Relaxed structures: Nb2MoNi

In Nb2MoNi, one Nb atom in 16 was replaced by Ti, V or Ta. All runs used one cell of 32 atoms, in which the atoms and the lattice relaxed.

Nb2MoNi (P4/mmm), relaxed in HSE12s:
{"group": "P4/mmm", "cell": {"a": 3.204, "c": 5.959}, "sites": [["Mo", "1c", 0.5, 0.5, 0], ["Nb", "2g", 0, 0, 0.2548], ["Ni", "1d", 0.5, 0.5, 0.5]]}

Nb2MoNi (P4/mmm), relaxed in HSE06:
{"group": "P4/mmm", "cell": {"a": 3.209, "c": 5.968}, "sites": [["Mo", "1c", 0.5, 0.5, 0], ["Nb", "2g", 0, 0, 0.2547], ["Ni", "1d", 0.5, 0.5, 0.5]]}

Ti substituting for Nb in Nb2MoNi (P4/mmm), 1 in 16, relaxed in r2SCAN:
{"group": "I4mm", "cell": {"a": 9.085, "c": 12.019}, "sites": [["Mo", "8d", 0, 0.2507, 0.9998], ["Mo", "8d", 0, 0.2509, 0.4997], ["Nb", "2a", 0, 0, 0.1227], ["Nb", "2a", 0, 0, 0.3749], ["Nb", "2a", 0, 0, 0.6243], ["Nb", "4b", 0, 0.5, 0.1302], ["Nb", "4b", 0, 0.5, 0.3699], ["Nb", "8c", 0.2483, 0.2483, 0.8716], ["Nb", "8c", 0.2499, 0.2499, 0.6282], ["Ni", "8d", 0, 0.2253, 0.7512], ["Ni", "8d", 0, 0.2316, 0.25], ["Ti", "2a", 0, 0, 0.8763]]}

Ti substituting for Nb in Nb2MoNi (P4/mmm), 1 in 16, relaxed in PBEsol:
{"group": "I4mm", "cell": {"a": 9.025, "c": 11.917}, "sites": [["Mo", "8d", 0, 0.2503, 0.9998], ["Mo", "8d", 0, 0.2507, 0.4996], ["Nb", "2a", 0, 0, 0.1236], ["Nb", "2a", 0, 0, 0.3743], ["Nb", "2a", 0, 0, 0.6242], ["Nb", "4b", 0, 0.5, 0.1301], ["Nb", "4b", 0, 0.5, 0.3698], ["Nb", "8c", 0.2483, 0.2483, 0.8718], ["Nb", "8c", 0.2499, 0.2499, 0.628], ["Ni", "8d", 0, 0.2277, 0.7511], ["Ni", "8d", 0, 0.2356, 0.25], ["Ti", "2a", 0, 0, 0.8764]]}

Ti substituting for Nb in Nb2MoNi (P4/mmm), 1 in 16, relaxed in HSE12s:
{"group": "I4mm", "cell": {"a": 9.046, "c": 11.951}, "sites": [["Mo", "8d", 0, 0.251, 0.9997], ["Mo", "8d", 0, 0.251, 0.4998], ["Nb", "2a", 0, 0, 0.1226], ["Nb", "2a", 0, 0, 0.375], ["Nb", "2a", 0, 0, 0.6249], ["Nb", "4b", 0, 0.5, 0.1289], ["Nb", "4b", 0, 0.5, 0.3715], ["Nb", "8c", 0.2482, 0.2482, 0.8724], ["Nb", "8c", 0.25, 0.25, 0.6274], ["Ni", "8d", 0, 0.226, 0.751], ["Ni", "8d", 0, 0.2307, 0.25], ["Ti", "2a", 0, 0, 0.8752]]}

Ti substituting for Nb in Nb2MoNi (P4/mmm), 1 in 16, relaxed in HSE06:
{"group": "I4mm", "cell": {"a": 9.057, "c": 11.982}, "sites": [["Mo", "8d", 0, 0.2511, 0.9997], ["Mo", "8d", 0, 0.2512, 0.4999], ["Nb", "2a", 0, 0, 0.122], ["Nb", "2a", 0, 0, 0.3755], ["Nb", "2a", 0, 0, 0.6246], ["Nb", "4b", 0, 0.5, 0.1292], ["Nb", "4b", 0, 0.5, 0.3711], ["Nb", "8c", 0.2483, 0.2483, 0.872], ["Nb", "8c", 0.2499, 0.2499, 0.6277], ["Ni", "8d", 0, 0.2243, 0.7512], ["Ni", "8d", 0, 0.2283, 0.2499], ["Ti", "2a", 0, 0, 0.8757]]}

V substituting for Nb in Nb2MoNi (P4/mmm), 1 in 16, relaxed in r2SCAN:
{"group": "I4mm", "cell": {"a": 9.066, "c": 12.007}, "sites": [["Mo", "8d", 0, 0.2485, 0.9983], ["Mo", "8d", 0, 0.2516, 0.4996], ["Nb", "2a", 0, 0, 0.1225], ["Nb", "2a", 0, 0, 0.3753], ["Nb", "2a", 0, 0, 0.6242], ["Nb", "4b", 0, 0.5, 0.1302], ["Nb", "4b", 0, 0.5, 0.3691], ["Nb", "8c", 0.2479, 0.2479, 0.8709], ["Nb", "8c", 0.2495, 0.2495, 0.6282], ["Ni", "8d", 0, 0.219, 0.7533], ["Ni", "8d", 0, 0.2307, 0.2493], ["V", "2a", 0, 0, 0.8808]]}

V substituting for Nb in Nb2MoNi (P4/mmm), 1 in 16, relaxed in PBEsol:
{"group": "I4mm", "cell": {"a": 9.007, "c": 11.912}, "sites": [["Mo", "8d", 0, 0.2483, 0.9984], ["Mo", "8d", 0, 0.2513, 0.4994], ["Nb", "2a", 0, 0, 0.1232], ["Nb", "2a", 0, 0, 0.3747], ["Nb", "2a", 0, 0, 0.6239], ["Nb", "4b", 0, 0.5, 0.1301], ["Nb", "4b", 0, 0.5, 0.3689], ["Nb", "8c", 0.2479, 0.2479, 0.8711], ["Nb", "8c", 0.2494, 0.2494, 0.6281], ["Ni", "8d", 0, 0.2208, 0.7532], ["Ni", "8d", 0, 0.2341, 0.2493], ["V", "2a", 0, 0, 0.8816]]}

V substituting for Nb in Nb2MoNi (P4/mmm), 1 in 16, relaxed in HSE12s:
{"group": "I4mm", "cell": {"a": 9.023, "c": 11.94}, "sites": [["Mo", "8d", 0, 0.2481, 0.998], ["Mo", "8d", 0, 0.2517, 0.4998], ["Nb", "2a", 0, 0, 0.123], ["Nb", "2a", 0, 0, 0.3755], ["Nb", "2a", 0, 0, 0.625], ["Nb", "4b", 0, 0.5, 0.1292], ["Nb", "4b", 0, 0.5, 0.3707], ["Nb", "8c", 0.248, 0.248, 0.8715], ["Nb", "8c", 0.2497, 0.2497, 0.6273], ["Ni", "8d", 0, 0.2192, 0.7532], ["Ni", "8d", 0, 0.2299, 0.2493], ["V", "2a", 0, 0, 0.8803]]}

V substituting for Nb in Nb2MoNi (P4/mmm), 1 in 16, relaxed in HSE06:
{"group": "I4mm", "cell": {"a": 9.034, "c": 11.966}, "sites": [["Mo", "8d", 0, 0.2484, 0.9981], ["Mo", "8d", 0, 0.2518, 0.4997], ["Nb", "2a", 0, 0, 0.1224], ["Nb", "2a", 0, 0, 0.3757], ["Nb", "2a", 0, 0, 0.6243], ["Nb", "4b", 0, 0.5, 0.1291], ["Nb", "4b", 0, 0.5, 0.3705], ["Nb", "8c", 0.2481, 0.2481, 0.8713], ["Nb", "8c", 0.2497, 0.2497, 0.6276], ["Ni", "8d", 0, 0.2179, 0.7534], ["Ni", "8d", 0, 0.2285, 0.2493], ["V", "2a", 0, 0, 0.8806]]}

Ta substituting for Nb in Nb2MoNi (P4/mmm), 1 in 16, relaxed in r2SCAN:
{"group": "I4mm", "cell": {"a": 9.099, "c": 12.037}, "sites": [["Mo", "8d", 0, 0.2511, 0.4999], ["Mo", "8d", 0, 0.2512, 0.0001], ["Nb", "2a", 0, 0, 0.1238], ["Nb", "2a", 0, 0, 0.3756], ["Nb", "2a", 0, 0, 0.6233], ["Nb", "4b", 0, 0.5, 0.1303], ["Nb", "4b", 0, 0.5, 0.3701], ["Nb", "8c", 0.2495, 0.2495, 0.8718], ["Nb", "8c", 0.2499, 0.2499, 0.6282], ["Ni", "8d", 0, 0.2284, 0.7502], ["Ni", "8d", 0, 0.2305, 0.25], ["Ta", "2a", 0, 0, 0.8754]]}

Ta substituting for Nb in Nb2MoNi (P4/mmm), 1 in 16, relaxed in PBEsol:
{"group": "I4mm", "cell": {"a": 9.041, "c": 11.929}, "sites": [["Mo", "8d", 0, 0.2509, 0.4998], ["Mo", "8d", 0, 0.251, 0.0002], ["Nb", "2a", 0, 0, 0.1245], ["Nb", "2a", 0, 0, 0.3749], ["Nb", "2a", 0, 0, 0.6237], ["Nb", "4b", 0, 0.5, 0.1302], ["Nb", "4b", 0, 0.5, 0.3702], ["Nb", "8c", 0.2495, 0.2495, 0.872], ["Nb", "8c", 0.2499, 0.2499, 0.628], ["Ni", "8d", 0, 0.2324, 0.7501], ["Ni", "8d", 0, 0.2348, 0.2501], ["Ta", "2a", 0, 0, 0.8749]]}

Ta substituting for Nb in Nb2MoNi (P4/mmm), 1 in 16, relaxed in HSE12s:
{"group": "I4mm", "cell": {"a": 9.057, "c": 11.971}, "sites": [["Mo", "8d", 0, 0.2512, 0.5], ["Mo", "8d", 0, 0.2514, 0.0002], ["Nb", "2a", 0, 0, 0.124], ["Nb", "2a", 0, 0, 0.3754], ["Nb", "2a", 0, 0, 0.6237], ["Nb", "4b", 0, 0.5, 0.1291], ["Nb", "4b", 0, 0.5, 0.3714], ["Nb", "8c", 0.2496, 0.2496, 0.8725], ["Nb", "8c", 0.25, 0.25, 0.6276], ["Ni", "8d", 0, 0.2293, 0.75], ["Ni", "8d", 0, 0.2304, 0.25], ["Ta", "2a", 0, 0, 0.8748]]}

Ta substituting for Nb in Nb2MoNi (P4/mmm), 1 in 16, relaxed in HSE06:
{"group": "I4mm", "cell": {"a": 9.069, "c": 11.998}, "sites": [["Mo", "8d", 0, 0.2513, 0.4999], ["Mo", "8d", 0, 0.2516, 0.0002], ["Nb", "2a", 0, 0, 0.1235], ["Nb", "2a", 0, 0, 0.3759], ["Nb", "2a", 0, 0, 0.6233], ["Nb", "4b", 0, 0.5, 0.1292], ["Nb", "4b", 0, 0.5, 0.3713], ["Nb", "8c", 0.2496, 0.2496, 0.8723], ["Nb", "8c", 0.25, 0.25, 0.6278], ["Ni", "8d", 0, 0.2273, 0.75], ["Ni", "8d", 0, 0.2282, 0.25], ["Ta", "2a", 0, 0, 0.8753]]}
